Relaxed structures: PtSi

Biaxial strain was applied to PtSi in the (010) plane. Positive strain is tensile. The atoms and the rest of the lattice relaxed, so that the only stress is the imposed one.

PtSi (Pnma), -0.75% biaxial strain in the (010) plane, relaxed in r2SCAN (VASP):
{"group": "Pnma", "cell": {"a": 5.569, "b": 3.643, "c": 5.914}, "sites": [["Pt", "4c", 0.0056, 0.75, 0.1934], ["Si", "4c", 0.1771, 0.25, 0.4156]]}

PtSi (Pnma), -0.75% biaxial strain in the (010) plane, relaxed in PBEsol (VASP):
{"group": "Pnma", "cell": {"a": 5.531, "b": 3.643, "c": 5.878}, "sites": [["Pt", "4c", 0.0016, 0.75, 0.1917], ["Si", "4c", 0.177, 0.25, 0.4133]]}

PtSi (Pnma), -1.5% biaxial strain in the (010) plane, relaxed in r2SCAN (VASP):
{"group": "Pnma", "cell": {"a": 5.527, "b": 3.674, "c": 5.869}, "sites": [["Pt", "4c", 0.0049, 0.75, 0.1929], ["Si", "4c", 0.1763, 0.25, 0.4134]]}

PtSi (Pnma), -1.5% biaxial strain in the (010) plane, relaxed in PBEsol (VASP):
{"group": "Pnma", "cell": {"a": 5.489, "b": 3.676, "c": 5.834}, "sites": [["Pt", "4c", 0.0011, 0.75, 0.1912], ["Si", "4c", 0.176, 0.25, 0.4109]]}

PtSi (Pnma), -2.25% biaxial strain in the (010) plane, relaxed in r2SCAN (VASP):
{"group": "Pnma", "cell": {"a": 5.485, "b": 3.703, "c": 5.825}, "sites": [["Pt", "4c", 0.0041, 0.75, 0.1923], ["Si", "4c", 0.1753, 0.25, 0.4113]]}

PtSi (Pnma), -2.25% biaxial strain in the (010) plane, relaxed in PBEsol (VASP):
{"group": "Pnma", "cell": {"a": 5.448, "b": 3.706, "c": 5.79}, "sites": [["Pt", "4c", 0.0006, 0.75, 0.1905], ["Si", "4c", 0.1748, 0.25, 0.4086]]}

PtSi (Pnma), -2.25% biaxial strain in the (010) plane, other dimensions held, relaxed in r2SCAN (VASP):
{"group": "Pnma", "cell": {"a": 5.485, "b": 3.612, "c": 5.825}, "sites": [["Pt", "4c", 0.0012, 0.75, 0.1917], ["Si", "4c", 0.1751, 0.25, 0.4145]]}

PtSi (Pnma), -2.25% biaxial strain in the (010) plane, other dimensions held, relaxed in PBEsol (VASP):
{"group": "Pnma", "cell": {"a": 5.448, "b": 3.61, "c": 5.79}, "sites": [["Pt", "4c", 0.0023, 0.25, 0.8101], ["Si", "4c", 0.1744, 0.25, 0.4124]]}
